V3Mn3B4 (Amm2)

The starting structure is that of Mo3Mn3B4 (Amm2), with Mo replaced by V.

Method
VASP relaxed the atoms and the lattice in PBE, with PBE PAW potentials (B, V_pv, Mn_pv), a 520 eV cutoff, Gaussian smearing of 0.1 eV and 9×5×5 k-points along the computed cell's own vectors. The spins are collinear and spin–orbit coupling is left out, so no moment has an orbital part. An atom's moment is the part within a sphere round it, so the atoms' moments needn't add up to the cell's. In a test, such moments on V to Ni lay typically 0.2 to 0.4 μB from measured ordered moments. In a test, a search of spin orders like the one below ended with antiparallel spins for three in four known antiferromagnets, and with parallel ones for seven in eight ferromagnets.

Computing times, on virtual CPUs of a shared server
Method | k-points | Work | Runs | Total CPU time
PBE (VASP) | 9×5×5 | 1 cell of 10 atoms, relaxed | 6 | 3.4 h
A total includes any relaxation, mostly from another method's geometry, and further runs for band edges, spin states, other properties or references, whose cells and meshes can differ.

The PBE formation energy is against the pure elements, each relaxed by the same method, and has no fitted corrections. In a test on known compounds, such values lay typically 0.05 eV per atom from measured enthalpies, and over 0.18 in one case of ten. It doesn't show whether the crystal is stable against other compounds.

Results
Net spin moment of the 10-atom cell: PBE gives 2.97 μB
Formation energy: PBE gives −0.607 eV/atom
Volume: PBE gives 9.24 Å³ per atom

In PBE the state given has parallel spins, and no gap or one of under 0.1 eV. Its spins started with sizes of 2.5 μB on V and 4 μB on Mn. The crystal was first relaxed from a start with parallel spins, and two other patterns of signs were then tried at that geometry. The first state is the one given. The nearest other had antiparallel spins that cancel, and lay 2 meV per atom of Mn above it. So small a difference leaves the true order open. The relaxation kept the symmetry of the atoms and their starting spins. Any distortions of under 0.02 Å were then averaged out.

Structure
The crystal is orthorhombic (Amm2). Its 10-atom cell in extended XYZ format, in Å:
10
Lattice="3.009 0 0 0 3.9547 3.8808 0 -3.9547 3.8808" pbc="T T T"
B 0 0 0.877
B 0 0 6.822
B 0 0.896 3.921
B 0 -0.896 3.921
V 1.504 0 2.52
V 1.504 -2.551 3.867
V 1.504 2.551 3.867
Mn 0 1.963 1.945
Mn 0 -1.963 1.945
Mn 1.504 0 5.242

Spin moments in μB, in the same order of atoms:
PBE: −0.02 −0.04 −0.04 −0.04 0.13 −0.01 −0.01 0.61 0.61 1.76